Relaxed structures: KNaH2

The amount of Sr in KNaH2 was varied, by putting it in place of one K atom in cells of 40 and 16 atoms. In each cell the atoms and the lattice relaxed.

KNaH2 (P4/mmm), relaxed in LDA (GPAW):
{"group": "P4/mmm", "cell": {"a": 3.634, "c": 5.131}, "sites": [["H", "1a", 0, 0, 0], ["H", "1d", 0.5, 0.5, 0.5], ["K", "1c", 0.5, 0.5, 0], ["Na", "1b", 0, 0, 0.5]]}

Sr substituting for K in KNaH2 (P4/mmm), 10% Sr, relaxed in LDA (GPAW):
{"group": "I4/m", "cell": {"a": 11.476, "c": 10.244}, "sites": [["H", "4c", 0, 0.5, 0], ["H", "4e", 0, 0, 0.2392], ["H", "8h", 0.0942, 0.1884, 0], ["H", "8h", 0.0975, 0.2002, 0.5], ["H", "16i", 0.1033, 0.6987, 0.2503], ["K", "2b", 0, 0, 0.5], ["K", "8h", 0.1005, 0.697, 0], ["K", "8h", 0.1053, 0.6976, 0.5], ["Na", "4d", 0, 0.5, 0.25], ["Na", "16i", 0.1004, 0.2035, 0.257], ["Sr", "2a", 0, 0, 0]]}

Sr substituting for K in KNaH2 (P4/mmm), 25% Sr, relaxed in LDA (GPAW):
{"group": "I4/mmm", "cell": {"a": 7.251, "c": 10.193}, "sites": [["H", "4d", 0, 0.5, 0.25], ["H", "4e", 0, 0, 0.2408], ["H", "8h", 0.2387, 0.2387, 0], ["K", "2b", 0, 0, 0.5], ["K", "4c", 0, 0.5, 0], ["Na", "8f", 0.25, 0.25, 0.25], ["Sr", "2a", 0, 0, 0]]}
